Relaxed structures: BaAgBiTe3

The amount of Se in BaAgBiTe3 was varied, by putting it in place of one Te atom (6-fold site) in cells of 48, 24 and 12 atoms. In each cell the atoms and the lattice relaxed.

BaAgBiTe3 (P21/m), relaxed in r2SCAN+SOC:
{"group": "P2_1/m", "cell": {"a": 9.425, "b": 4.582, "c": 10.062, "beta": 103.55}, "sites": [["Ag", "2e", 0.0724, 0.75, 0.0789], ["Ba", "2e", 0.1843, 0.75, 0.7525], ["Bi", "2e", 0.3306, 0.25, 0.3505], ["Te", "2e", 0.1078, 0.75, 0.3774], ["Te", "2e", 0.2399, 0.25, 0.0235], ["Te", "2e", 0.4395, 0.25, 0.6662]]}

Se substituting for Te (6-fold site) in BaAgBiTe3 (P21/m), 4.17% Se, relaxed in HSE06:
48
Lattice="-7.0494 0 -9.6996 9.3899 9.1035 -0.0425 9.3899 -9.1035 -0.0425" pbc="T T T"
Te 4.554 -3.413 -9.513
Te -4.836 1.138 -9.47
Te 4.522 1.139 -9.535
Te 4.522 5.688 -9.535
Ag 2.903 -5.69 -8.918
Ag 2.856 -1.146 -8.941
Ag 2.839 3.414 -8.941
Ag 2.856 7.973 -8.941
Ba 9.391 1.211 -7.47
Ba 0.001 -3.486 -7.427
Ba 9.395 -3.404 -7.367
Ba 0.005 1.128 -7.325
Te -2.596 -1.146 -6.457
Te 6.794 -1.129 -6.5
Te 6.768 3.414 -6.503
Bi 4.592 1.123 -6.358
Bi 4.592 5.705 -6.358
Bi 4.623 -7.962 -6.33
Te 6.815 -5.69 -6.342
Bi 4.623 -3.417 -6.33
Te 2.46 -1.156 -6.059
Te 11.85 -1.12 -6.101
Te 2.468 3.414 -6.054
Te 2.48 -5.69 -6.044
Te 9.243 1.141 -3.764
Te 9.243 5.687 -3.764
Te 9.244 -3.426 -3.718
Te -0.146 1.15 -3.676
Bi 7.115 3.414 -3.452
Bi 7.115 -1.133 -3.45
Bi 7.115 7.961 -3.45
Bi 7.112 -5.69 -3.288
Te 4.927 -3.404 -3.271
Te 4.931 1.131 -3.307
Te 14.317 1.128 -3.313
Te 4.931 5.696 -3.307
Ba 11.704 -1.142 -2.462
Ba 11.7 3.414 -2.471
Ba 2.314 -1.134 -2.42
Ba 2.345 3.414 -2.414
Ag 8.864 1.138 -0.867
Ag 8.864 5.689 -0.867
Ag 8.885 -7.943 -0.847
Ag 8.885 -3.436 -0.847
Te 7.201 -1.155 -0.274
Te 16.59 -1.121 -0.317
Te 7.179 3.414 -0.265
Se 7.378 -5.69 -0.201

Se substituting for Te (6-fold site) in BaAgBiTe3 (P21/m), 4.17% Se, relaxed in PBEsol:
48
Lattice="-6.9821 0 -9.6013 9.2285 8.9863 0.0103 9.2285 -8.9863 0.0103" pbc="T T T"
Te 4.4 1.125 -9.354
Te 4.4 5.615 -9.354
Te 4.44 -3.367 -9.334
Te -4.789 1.121 -9.345
Ag 2.786 -5.616 -8.775
Ag 2.729 -1.13 -8.797
Ag 2.71 3.37 -8.8
Ag 2.729 7.87 -8.797
Ba -0.003 -3.438 -7.34
Ba 0.002 1.113 -7.25
Ba 9.226 1.191 -7.33
Ba 9.231 -3.36 -7.24
Te -2.557 -1.135 -6.451
Te 6.672 -1.112 -6.44
Te 6.637 3.37 -6.439
Te 6.703 -5.616 -6.257
Bi 4.517 -7.855 -6.201
Bi 4.517 -3.378 -6.201
Bi 4.474 1.107 -6.226
Bi 4.474 5.633 -6.226
Te 2.338 -1.15 -5.952
Te 2.365 -5.616 -5.936
Te 11.566 -1.097 -5.942
Te 2.347 3.37 -5.946
Te 9.104 1.128 -3.671
Te 9.104 5.612 -3.671
Te 9.103 -3.385 -3.628
Te -0.125 1.138 -3.638
Bi 6.974 -1.121 -3.382
Bi 6.965 3.37 -3.378
Bi 6.974 7.861 -3.382
Bi 6.964 -5.616 -3.181
Te 4.796 1.114 -3.166
Te 4.796 5.626 -3.166
Te 4.792 -3.357 -3.132
Te 14.02 1.111 -3.121
Ba 2.215 -1.119 -2.349
Ba 11.443 -1.127 -2.339
Ba 2.252 3.37 -2.344
Ba 11.445 3.37 -2.345
Ag 8.766 -7.844 -0.787
Ag 8.766 -3.389 -0.787
Ag 8.735 1.123 -0.808
Ag 8.735 5.617 -0.808
Te 7.068 -1.142 -0.255
Se 7.251 -5.616 -0.176
Te 16.296 -1.105 -0.245
Te 7.043 3.37 -0.244

Se substituting for Te (6-fold site) in BaAgBiTe3 (P21/m), 4.17% Se, relaxed in r2SCAN:
48
Lattice="-7.0757 0 -9.7139 9.4254 9.1231 -0.0429 9.4254 -9.1231 -0.0429" pbc="T T T"
Te 4.58 -3.422 -9.523
Te -4.845 1.141 -9.48
Te 4.546 1.142 -9.546
Te 4.546 5.7 -9.546
Ag 2.895 -5.702 -8.977
Ag 2.849 -1.147 -8.994
Ag 2.831 3.421 -8.996
Ag 2.849 7.989 -8.994
Ba 9.432 1.211 -7.477
Ba 0.007 -3.492 -7.434
Ba 9.438 -3.412 -7.372
Ba 0.012 1.131 -7.329
Te -2.595 -1.149 -6.485
Te 6.831 -1.132 -6.528
Te 6.804 3.421 -6.534
Te 6.853 -5.702 -6.369
Bi 4.619 1.125 -6.375
Bi 4.619 5.718 -6.375
Bi 4.654 -7.976 -6.346
Bi 4.654 -3.428 -6.346
Te 2.49 -5.702 -6.083
Te 2.469 -1.161 -6.094
Te 11.894 -1.12 -6.137
Te 2.478 3.421 -6.089
Te 9.279 -3.432 -3.698
Te 9.277 1.143 -3.744
Te -0.146 1.151 -3.655
Te 9.277 5.699 -3.744
Bi 7.131 3.421 -3.45
Bi 7.132 -1.136 -3.449
Bi 7.132 7.978 -3.449
Bi 7.129 -5.702 -3.274
Te 4.937 -3.414 -3.254
Te 4.939 1.134 -3.293
Te 14.363 1.133 -3.297
Te 4.939 5.709 -3.293
Ba 11.742 -1.144 -2.472
Ba 11.736 3.421 -2.482
Ba 2.316 -1.137 -2.429
Ba 2.345 3.421 -2.425
Ag 8.941 -7.968 -0.812
Ag 8.941 -3.436 -0.812
Ag 8.915 1.141 -0.829
Ag 8.915 5.702 -0.829
Te 7.218 -1.156 -0.278
Te 16.644 -1.125 -0.321
Te 7.196 3.421 -0.269
Se 7.395 -5.702 -0.211

Se substituting for Te (6-fold site) in BaAgBiTe3 (P21/m), 8.33% Se, relaxed in HSE06:
24
Lattice="0 -9.0851 0 9.3973 0 -0.0489 -2.3487 4.5426 9.6948" pbc="T T T"
Te 2.199 -7.942 0.22
Te 2.199 -3.415 0.22
Ag 0.5 -5.678 0.79
Ag 0.551 -1.136 0.82
Ba 7.043 -3.345 2.26
Ba 7.043 1.074 2.26
Te 4.421 -1.136 3.194
Te 4.468 -5.678 3.338
Bi 2.255 -3.431 3.393
Bi 2.255 1.159 3.393
Te 0.095 -5.678 3.665
Te 0.118 -1.136 3.686
Te 6.904 -3.414 5.95
Te 6.904 1.143 5.95
Bi 4.779 -1.136 6.239
Bi 4.775 -5.678 6.387
Te 2.589 -3.401 6.449
Te 2.589 1.129 6.449
Ba -0.034 -1.136 7.281
Ba -0.017 3.407 7.277
Ag 6.533 -3.428 8.824
Ag 6.533 1.157 8.824
Te 4.85 -1.136 9.403
Se 5.031 3.407 9.479

Se substituting for Te (6-fold site) in BaAgBiTe3 (P21/m), 8.33% Se, relaxed in PBEsol:
24
Lattice="0 -8.9684 0 9.234 0 -0.0023 -2.2607 4.4842 9.5453" pbc="T T T"
Te 2.178 -7.839 0.246
Te 2.178 -3.372 0.246
Ag 0.469 -5.605 0.782
Ag 0.526 -1.121 0.81
Ba 6.963 -7.904 2.24
Ba 6.963 -3.307 2.24
Te 4.378 -1.121 3.098
Te 4.442 -5.605 3.265
Bi 2.231 -3.39 3.372
Bi 2.231 1.148 3.372
Te 0.057 -5.605 3.62
Te 0.089 -1.121 3.639
Te 6.854 -3.374 5.884
Te 6.854 1.132 5.884
Bi 4.728 -1.121 6.148
Bi 4.718 -5.605 6.336
Te 2.545 -3.352 6.437
Te 2.545 1.11 6.437
Ba -0.043 -1.121 7.198
Ba -0.016 3.363 7.196
Ag 6.5 -3.379 8.728
Ag 6.5 1.137 8.728
Te 4.805 -1.121 9.265
Se 4.988 3.363 9.347

Se substituting for Te (6-fold site) in BaAgBiTe3 (P21/m), 8.33% Se, relaxed in r2SCAN:
24
Lattice="0 -9.105 0 9.4336 0 -0.0501 -2.359 4.5525 9.7072" pbc="T T T"
Te 2.215 -7.959 0.223
Te 2.215 -3.422 0.223
Ag 0.484 -5.691 0.749
Ag 0.535 -1.138 0.777
Ba 7.075 -3.354 2.268
Ba 7.075 1.078 2.268
Te 4.448 -1.138 3.179
Te 4.496 -5.691 3.323
Bi 2.275 -3.439 3.39
Bi 2.275 1.163 3.39
Te 0.095 -5.691 3.642
Te 0.118 -1.138 3.662
Te 6.928 -3.42 5.983
Te 6.928 1.143 5.983
Bi 4.785 -1.138 6.254
Bi 4.783 -5.691 6.413
Te 2.589 -3.41 6.48
Te 2.589 1.134 6.48
Ba -0.04 -1.138 7.282
Ba -0.027 3.414 7.278
Ag 6.578 -3.43 8.871
Ag 6.578 1.154 8.871
Te 4.857 -1.138 9.412
Se 5.038 3.414 9.483

Se substituting for Te (6-fold site) in BaAgBiTe3 (P21/m), 16.7% Se, relaxed in HSE06:
12
Lattice="0 -4.522 0 -9.393 0 0.0733 2.3727 0 -9.6211" pbc="T T T"
Te -4.811 -3.391 -9.321
Ag -6.486 -1.13 -8.742
Ba -0.033 -3.391 -7.44
Te -2.605 -1.13 -6.299
Bi -4.803 -3.391 -6.163
Te -6.972 -1.13 -5.902
Te -0.133 -3.391 -3.692
Bi -2.252 -1.13 -3.255
Te -4.447 -3.391 -3.102
Ba -7.063 -1.13 -2.333
Ag -0.497 -3.391 -0.841
Se -2.021 -1.13 -0.198

Se substituting for Te (6-fold site) in BaAgBiTe3 (P21/m), 16.7% Se, relaxed in PBEsol:
12
Lattice="0 -4.4649 0 -9.2246 0 0.0358 2.2931 0 -9.4748" pbc="T T T"
Te -4.739 -3.349 -9.188
Ag -6.42 -1.116 -8.642
Ba -0.042 -3.349 -7.359
Te -2.563 -1.116 -6.275
Bi -4.752 -3.349 -6.073
Te -6.931 -1.116 -5.841
Te -0.101 -3.349 -3.662
Bi -2.223 -1.116 -3.219
Te -4.406 -3.349 -3.005
Ba -6.981 -1.116 -2.304
Ag -0.449 -3.349 -0.835
Se -1.983 -1.116 -0.23

Se substituting for Te (6-fold site) in BaAgBiTe3 (P21/m), 16.7% Se, relaxed in r2SCAN:
12
Lattice="0 -4.5325 0 -9.4324 0 0.0777 2.3871 0 -9.6293" pbc="T T T"
Te -4.823 -3.399 -9.322
Ag -6.528 -1.133 -8.79
Ba -0.026 -3.399 -7.442
Te -2.602 -1.133 -6.321
Bi -4.807 -3.399 -6.169
Te -6.996 -1.133 -5.932
Te -0.134 -3.399 -3.668
Bi -2.269 -1.133 -3.242
Te -4.469 -3.399 -3.075
Ba -7.099 -1.133 -2.339
Ag -0.476 -3.399 -0.808
Se -2.043 -1.133 -0.203

Se substituting for Te (6-fold site) in BaAgBiTe3 (P21/m), 16.7% Se, relaxed in r2SCAN+SOC:
12
Lattice="0 -4.537 0 -9.459 0 0.064 2.3798 0 -9.6253" pbc="T T T"
Te -4.861 -3.403 -9.323
Ag -6.569 -1.134 -8.798
Ba -0.029 -3.403 -7.452
Te -2.611 -1.134 -6.348
Bi -4.838 -3.403 -6.152
Te -7.032 -1.134 -5.928
Te -0.127 -3.403 -3.677
Bi -2.275 -1.134 -3.28
Te -4.493 -3.403 -3.059
Ba -7.124 -1.134 -2.338
Ag -0.477 -3.403 -0.814
Se -2.037 -1.134 -0.2
